Relaxed structures: Mg3La

In Mg3La, one La atom in 8 was replaced by Ca, Zr or Nd. All runs used one cell of 32 atoms, in which the atoms and the lattice relaxed.

Mg3La (Fm-3m), relaxed in LDA (CP2K):
{"group": "Fm-3m", "cell": {"a": 7.413}, "sites": [["La", "4a", 0, 0, 0], ["Mg", "4b", 0, 0, 0.5], ["Mg", "8c", 0.25, 0.25, 0.25]]}

Ca substituting for La in Mg3La (Fm-3m), 1 in 8, relaxed in PBEsol (VASP):
{"group": "Fm-3m", "cell": {"a": 14.852}, "sites": [["Ca", "4a", 0, 0, 0], ["La", "4b", 0, 0, 0.5], ["La", "24d", 0, 0.25, 0.25], ["Mg", "8c", 0.25, 0.25, 0.25], ["Mg", "24e", 0, 0, 0.251], ["Mg", "32f", 0.1235, 0.1235, 0.1235], ["Mg", "32f", 0.1252, 0.1252, 0.3748]]}

Zr substituting for La in Mg3La (Fm-3m), 1 in 8, relaxed in PBEsol (VASP):
{"group": "Fm-3m", "cell": {"a": 14.747}, "sites": [["La", "4b", 0, 0, 0.5], ["La", "24d", 0, 0.25, 0.25], ["Mg", "8c", 0.25, 0.25, 0.25], ["Mg", "24e", 0, 0, 0.249], ["Mg", "32f", 0.1194, 0.1194, 0.1194], ["Mg", "32f", 0.1252, 0.1252, 0.3748], ["Zr", "4a", 0, 0, 0]]}

Zr substituting for La in Mg3La (Fm-3m), 1 in 8, relaxed in LDA (CP2K):
{"group": "Fm-3m", "cell": {"a": 14.719}, "sites": [["La", "4b", 0, 0, 0.5], ["La", "24d", 0, 0.25, 0.25], ["Mg", "8c", 0.25, 0.25, 0.25], ["Mg", "24e", 0, 0, 0.2486], ["Mg", "32f", 0.1186, 0.1186, 0.1186], ["Mg", "32f", 0.1257, 0.1257, 0.3743], ["Zr", "4a", 0, 0, 0]]}

Nd substituting for La in Mg3La (Fm-3m), 1 in 8, spin-polarized, relaxed in PBEsol (VASP):
{"group": "Fm-3m", "cell": {"a": 14.839}, "sites": [["La", "4b", 0, 0, 0.5], ["La", "24d", 0, 0.25, 0.25], ["Mg", "8c", 0.25, 0.25, 0.25], ["Mg", "24e", 0, 0, 0.2496], ["Mg", "32f", 0.1239, 0.1239, 0.1239], ["Mg", "32f", 0.1249, 0.1249, 0.3751], ["Nd", "4a", 0, 0, 0]]}
